Relaxed structures: Te

One point defect at a time was put into pure Te: Te vacancy; H interstitial; O interstitial. The perfect cell has 27 atoms. Its lattice was held, and the atoms relaxed.

A neutral H interstitial in Te (P3121), 27-atom cell, relaxed in PBE+D3(BJ) (VASP):
28
Lattice="-6.4665 -3.7334 5.9748 0 7.4669 5.9748 -6.4665 3.7334 -5.9748" pbc="T T T"
Te -5.221 3.75 -3.987
Te -7.094 4.831 -2.012
Te -6.912 2.586 -0.133
Te -2.746 2.732 -0.012
Te -4.958 6.424 0.013
Te -9.264 3.575 1.703
Te -7.344 -0.035 1.949
Te -3.049 7.447 1.94
Te -3.086 0.032 1.995
Te -5.157 3.718 1.958
Te -0.915 3.775 2.031
Te -7.393 7.456 1.985
H -10.497 4.242 2.976
Te -9.226 1.106 3.92
Te -7.092 4.786 3.94
Te -4.978 1.094 4.011
Te -2.844 4.834 4.002
Te -9.265 8.537 3.966
Te -4.915 8.554 3.956
Te -11.691 4.976 4.248
Te -4.91 -1.071 5.938
Te -7.084 2.685 5.963
Te -2.786 2.654 5.966
Te -9.261 6.393 5.959
Te -4.936 6.406 5.963
Te -0.79 6.518 6.084
Te -5.262 3.729 7.986
Te -7.154 4.871 9.967
